BaZrTe3 (Pnma)

This crystal was built from BaZrSe3 (Pnma) by replacing Se by Te.

Method
Our DFT code relaxed the cell in r2SCAN, with our DFT code's soft PAW datasets, plane waves to 500 eV, Gaussian smearing of 0.02 eV. That geometry also served for the hybrid HSE06 (VASP). A copy was also relaxed with PBEsol (our DFT code).

Computing times, on virtual CPUs of a shared Intel Xeon (Granite Rapids) server
Method | k-points | One run
r2SCAN (our DFT code) | 3×6×2 | 2.1 min on 2 CPUs
PBEsol (our DFT code) | 3×6×2 | 60 s on 2 CPUs
HSE06 (VASP) | 2×3×1 | not given
One run is the wall time to compute the 20-atom cell from scratch, at fixed geometry with those k-points, plus any analysis of its bands, orbitals and charges, which differs between methods.

Spin-orbit coupling is left out of the properties listed below, though the crystal holds Te.

Structure
data_BaZrTe3
_symmetry_space_group_name_H-M 'Pnma'
_symmetry_Int_Tables_number 62
_cell_length_a 9.827
_cell_length_b 4.332
_cell_length_c 16.136
_cell_angle_alpha 90
_cell_angle_beta 90
_cell_angle_gamma 90
loop_
_atom_site_label
_atom_site_fract_x
_atom_site_fract_y
_atom_site_fract_z
Te1 0.1646 0.25 0.5068
Te2 0.0251 0.25 0.1066
Te3 0.2147 0.75 0.2844
Zr1 0.1633 0.25 0.9426
Ba1 0.4375 0.25 0.1748

Ba has 8 Te at 3.54 to 3.68 Å; Zr has 6 Te at 2.82 to 2.98 Å.

Properties
Band gap (eV): r2SCAN gives 0.15, HSE06 gives 0.36, PBEsol gives 0.00
Formation energy (eV/atom): r2SCAN gives −1.480, PBEsol gives −1.239
Volume per atom (Å³): r2SCAN gives 34.34, PBEsol gives 32.01
Bulk modulus (GPa): r2SCAN gives 35, PBEsol gives 38
Shear modulus (GPa): r2SCAN gives 19, PBEsol gives 21
Debye temperature from elasticity (K): r2SCAN gives 185, PBEsol gives 192

The r2SCAN gap is so narrow that the bands may be crossed or inverted.

Stability
At 0 K, PBEsol finds no imaginary vibration at the zone centre.